Relaxed structures: MgYRh2Sn2

In MgYRh2Sn2, a fraction x of the Sn atoms was replaced by Si. Every composition used one cell of 12 atoms with 4 of these sites, and the atoms and the lattice relaxed.

MgYRh2Sn2 (C2/m), relaxed in r2SCAN:
{"group": "C2/m", "cell": {"a": 7.696, "b": 4.449, "c": 7.036, "beta": 90.0}, "sites": [["Mg", "2c", 0, 0, 0.5], ["Rh", "4i", 0.167, 0.5, 0.6396], ["Sn", "4i", 0.1667, 0.5, 0.2585], ["Y", "2a", 0, 0, 0]]}

MgYRh2Sn2 (C2/m), relaxed in PBEsol:
{"group": "C2/m", "cell": {"a": 7.677, "b": 4.437, "c": 6.885, "beta": 90.0}, "sites": [["Mg", "2c", 0, 0, 0.5], ["Rh", "4i", 0.1671, 0.5, 0.3576], ["Sn", "4i", 0.1666, 0.5, 0.7463], ["Y", "2a", 0, 0, 0]]}

Mg2Y2Rh4Sn3Si (Cm), relaxed in PBEsol:
{"group": "Cm", "cell": {"a": 15.598, "b": 4.357, "c": 7.58, "beta": 118.97}, "sites": [["Mg", "2a", 0.2506, 0.5, 0.7525], ["Mg", "2a", 0.2518, 0, 0.2509], ["Rh", "2a", 0.1798, 0.5, 0.0189], ["Rh", "2a", 0.1871, 0, 0.5172], ["Rh", "2a", 0.3248, 0.5, 0.5047], ["Rh", "2a", 0.33, 0, 0.9774], ["Si", "2a", 0.36, 0, 0.69], ["Sn", "2a", 0.1207, 0.5, 0.292], ["Sn", "2a", 0.1324, 0, 0.7968], ["Sn", "2a", 0.3771, 0.5, 0.2115], ["Y", "2a", 0.4901, 0.5, 0.9646], ["Y", "2a", 0.4956, 0, 0.5236]]}

MgYRh2SnSi (C2/m), relaxed in PBEsol:
{"group": "C2/m", "cell": {"a": 15.178, "b": 4.251, "c": 7.551, "beta": 118.21}, "sites": [["Mg", "2a", 0, 0, 0], ["Mg", "2d", 0, 0.5, 0.5], ["Rh", "4i", 0.0714, 0, 0.7252], ["Rh", "4i", 0.0742, 0.5, 0.2514], ["Si", "4i", 0.1066, 0, 0.439], ["Sn", "4i", 0.1333, 0.5, 0.9653], ["Y", "4i", 0.2444, 0.5, 0.6994]]}

Mg2Y2Rh4SnSi3 (Cm), relaxed in PBEsol:
{"group": "Cm", "cell": {"a": 15.154, "b": 4.22, "c": 7.356, "beta": 118.63}, "sites": [["Mg", "2a", 0.2511, 0.5, 0.753], ["Mg", "2a", 0.2534, 0, 0.2516], ["Rh", "2a", 0.181, 0.5, 0.0288], ["Rh", "2a", 0.1825, 0, 0.5047], ["Rh", "2a", 0.3256, 0.5, 0.4953], ["Rh", "2a", 0.3286, 0, 0.9918], ["Si", "2a", 0.1413, 0.5, 0.31], ["Si", "2a", 0.3605, 0.5, 0.1942], ["Si", "2a", 0.3658, 0, 0.6972], ["Sn", "2a", 0.1186, 0, 0.7852], ["Y", "2a", 0.4931, 0, 0.4654], ["Y", "2a", 0.4984, 0.5, 0.0227]]}

MgYRh2Si2 (C2/m), relaxed in r2SCAN:
{"group": "C2/m", "cell": {"a": 7.232, "b": 4.179, "c": 6.666, "beta": 90.01}, "sites": [["Mg", "2c", 0, 0, 0.5], ["Rh", "4i", 0.1669, 0.5, 0.3556], ["Si", "4i", 0.1668, 0.5, 0.7246], ["Y", "2a", 0, 0, 0]]}

MgYRh2Si2 (C2/m), relaxed in PBEsol:
{"group": "C2/m", "cell": {"a": 7.212, "b": 4.167, "c": 6.564, "beta": 90.02}, "sites": [["Mg", "2c", 0, 0, 0.5], ["Rh", "4i", 0.1669, 0.5, 0.3535], ["Si", "4i", 0.1667, 0.5, 0.7285], ["Y", "2a", 0, 0, 0]]}
